Relaxed structures: HfZr2TiO8

The amount of As in HfZr2TiO8 was varied, by putting it in place of one O atom (site 4 of 4) in cells of 36 and 12 atoms. In each cell the atoms and the lattice relaxed.

HfZr2TiO8 (P2), relaxed in PBEsol (VASP):
{"group": "P2", "cell": {"a": 5.561, "b": 5.57, "c": 5.875, "beta": 118.05}, "sites": [["Hf", "1c", 0.5, 0.5041, 0], ["O", "2e", 0.2033, 0.2509, 0.9046], ["O", "2e", 0.2152, 0.9911, 0.4155], ["O", "2e", 0.3009, 0.51, 0.5881], ["O", "2e", 0.3049, 0.7481, 0.1087], ["Ti", "1d", 0.5, 0.7504, 0.5], ["Zr", "1a", 0, 0.9938, 0], ["Zr", "1b", 0, 0.2514, 0.5]]}

As substituting for O (site 4 of 4) in HfZr2TiO8 (P2), 4.17% As, spin-polarized, relaxed in PBEsol (VASP):
36
Lattice="5.5293 -2.6039 4.9522 -5.6308 -5.9103 0.0851 5.6 -3.1811 -4.9992" pbc="T T T"
O 4.062 -3.299 -3.589
O 2.801 -6.386 -3.526
Ti 4.291 -7.233 -2.766
Ti -1.465 -7.518 -2.45
Hf 2.748 -4.484 -2.541
Hf 2.749 -10.38 -2.403
O 4.345 -5.486 -1.802
O -1.332 -5.681 -1.586
O 2.92 -2.716 -1.442
O 5.844 -7.576 -1.347
O 6.915 -4.68 -1.05
O -0.128 -7.808 -0.991
O 1.453 -4.836 -1.001
As 3.446 -8.19 -0.679
Zr 6.885 -8.748 -0.064
Zr 5.319 -5.946 -0.062
Zr -0.069 -5.894 -0.003
Zr 11.084 -5.776 -0.042
Zr 1.475 -2.92 -0.022
Zr 1.077 -8.945 0.245
O 6.785 -6.924 1.018
O 0.048 -4.025 0.954
O 1.376 -1.082 1.026
O 5.409 -9.79 1.077
O 5.4 -4.135 1.137
O 1.169 -7.037 1.166
O 3.914 -5.964 1.459
O -1.593 -5.929 1.476
O 2.788 -3.174 1.57
O 2.538 -9.236 1.813
Hf 2.705 -7.223 2.504
Ti 4.081 -4.299 2.572
O 4.164 -2.443 3.417
O 2.872 -5.377 3.585
O 5.496 -4.49 3.906
O 1.307 -7.429 4.014

As substituting for O (site 4 of 4) in HfZr2TiO8 (P2), 12.5% As, spin-polarized, relaxed in PBEsol (VASP):
12
Lattice="-0.4181 -3.0867 5.4224 5.3226 0.2595 -0.3458 0.269 6.2179 -0.3788" pbc="T T T"
Zr 5.114 6.148 -0.628
Zr 1.068 2.937 -0.179
O 5.272 1.811 0.568
O 1.221 4.915 0.738
O 3.525 0.107 1.374
O 2.521 2.821 1.372
Ti 4.028 1.901 2.017
Hf 2.778 4.821 2.056
O 4.285 3.711 2.872
O 0.071 1.202 3.776
O 1.32 -1.501 3.991
As 3.187 0.904 4.255
